Relaxed structures: NbSi4C5

One point defect at a time was put into NbSi4C5: C vacancy (site 4 of 5); Si-on-Nb antisite. The perfect cell has 40 atoms. Its lattice was held, and the atoms relaxed.

NbSi4C5 (R3m), relaxed in r2SCAN:
{"group": "R3m", "cell": {"a": 3.125, "c": 39.434}, "sites": [["C", "3a", 0, 0, 0.1268], ["C", "3a", 0, 0, 0.3969], ["C", "3a", 0, 0, 0.603], ["C", "3a", 0, 0, 0.8728], ["C", "3a", 0, 0, 0.9997], ["Nb", "3a", 0, 0, 0.8176], ["Si", "3a", 0, 0, 0.0789], ["Si", "3a", 0, 0, 0.3485], ["Si", "3a", 0, 0, 0.5542], ["Si", "3a", 0, 0, 0.9514]]}

A neutral C vacancy (site 4 of 5) in NbSi4C5 (R3m), 40-atom cell, relaxed in r2SCAN:
{"group": "R3m", "cell": {"a": 6.249, "c": 39.434}, "sites": [["C", "3a", 0, 0, 0.1025], ["C", "3a", 0, 0, 0.3724], ["C", "3a", 0, 0, 0.5006], ["C", "3a", 0, 0, 0.8973], ["C", "9b", 0.0034, 0.5017, 0.6271], ["C", "9b", 0.0106, 0.5053, 0.3723], ["C", "9b", 0.1668, 0.3335, 0.4363], ["C", "9b", 0.1672, 0.3344, 0.8341], ["C", "9b", 0.1684, 0.3369, 0.2318], ["Nb", "3a", 0, 0, 0.6762], ["Nb", "9b", 0.0039, 0.502, 0.6819], ["Si", "3a", 0, 0, 0.1512], ["Si", "3a", 0, 0, 0.4206], ["Si", "3a", 0, 0, 0.549], ["Si", "3a", 0, 0, 0.9456], ["Si", "9b", 0.0005, 0.5003, 0.5494], ["Si", "9b", 0.0014, 0.5007, 0.4202], ["Si", "9b", 0.004, 0.502, 0.9478], ["Si", "9b", 0.1668, 0.3336, 0.4848]]}

A neutral C vacancy (site 4 of 5) in NbSi4C5 (R3m), 40-atom cell, relaxed in PBEsol:
{"group": "R3m", "cell": {"a": 6.238, "c": 39.37}, "sites": [["C", "3a", 0, 0, 0.0005], ["C", "3a", 0, 0, 0.3975], ["C", "3a", 0, 0, 0.6024], ["C", "3a", 0, 0, 0.8721], ["C", "9b", 0.0026, 0.5013, 0.1274], ["C", "9b", 0.0136, 0.5068, 0.8722], ["C", "9b", 0.1667, 0.3334, 0.9362], ["C", "9b", 0.1672, 0.3344, 0.3341], ["C", "9b", 0.1684, 0.3368, 0.7319], ["Nb", "3a", 0, 0, 0.1754], ["Nb", "9b", 0.0056, 0.5028, 0.182], ["Si", "3a", 0, 0, 0.0489], ["Si", "3a", 0, 0, 0.4459], ["Si", "3a", 0, 0, 0.6511], ["Si", "3a", 0, 0, 0.9205], ["Si", "9b", 0.0005, 0.5003, 0.0494], ["Si", "9b", 0.0015, 0.5007, 0.9202], ["Si", "9b", 0.002, 0.501, 0.4477], ["Si", "9b", 0.1669, 0.3337, 0.9848]]}

A neutral Si-on-Nb antisite in NbSi4C5 (R3m), 40-atom cell, relaxed in r2SCAN:
{"group": "R3m", "cell": {"a": 6.249, "c": 39.434}, "sites": [["C", "3a", 0, 0, 0.1011], ["C", "3a", 0, 0, 0.3717], ["C", "3a", 0, 0, 0.5002], ["C", "3a", 0, 0, 0.6329], ["C", "3a", 0, 0, 0.8975], ["C", "9b", 0, 0.5, 0.1026], ["C", "9b", 0.0234, 0.5117, 0.3716], ["C", "9b", 0.1672, 0.3344, 0.8336], ["C", "9b", 0.1675, 0.335, 0.9609], ["C", "9b", 0.1681, 0.3361, 0.2313], ["Nb", "9b", 0.0134, 0.5067, 0.682], ["Si", "3a", 0, 0, 0.1505], ["Si", "3a", 0, 0, 0.42], ["Si", "3a", 0, 0, 0.5486], ["Si", "3a", 0, 0, 0.6844], ["Si", "3a", 0, 0, 0.9468], ["Si", "9b", 0.0001, 0.5, 0.9469], ["Si", "9b", 0.0006, 0.5003, 0.549], ["Si", "9b", 0.0045, 0.5023, 0.4197], ["Si", "9b", 0.1667, 0.3335, 0.4845]]}

A neutral Si-on-Nb antisite in NbSi4C5 (R3m), 40-atom cell, relaxed in PBEsol:
{"group": "R3m", "cell": {"a": 6.238, "c": 39.37}, "sites": [["C", "3a", 0, 0, 0.0002], ["C", "3a", 0, 0, 0.1328], ["C", "3a", 0, 0, 0.3975], ["C", "3a", 0, 0, 0.601], ["C", "3a", 0, 0, 0.8717], ["C", "9b", 0.0227, 0.5113, 0.8714], ["C", "9b", 0.1667, 0.3334, 0.9359], ["C", "9b", 0.1672, 0.3344, 0.4611], ["C", "9b", 0.1673, 0.3346, 0.3336], ["C", "9b", 0.168, 0.3361, 0.7314], ["Nb", "9b", 0.0112, 0.5056, 0.1821], ["Si", "3a", 0, 0, 0.0486], ["Si", "3a", 0, 0, 0.1836], ["Si", "3a", 0, 0, 0.4467], ["Si", "3a", 0, 0, 0.6505], ["Si", "3a", 0, 0, 0.9201], ["Si", "9b", 0.0002, 0.5001, 0.049], ["Si", "9b", 0.0044, 0.5022, 0.9196], ["Si", "9b", 0.1668, 0.3335, 0.7804], ["Si", "9b", 0.1668, 0.3336, 0.9845]]}
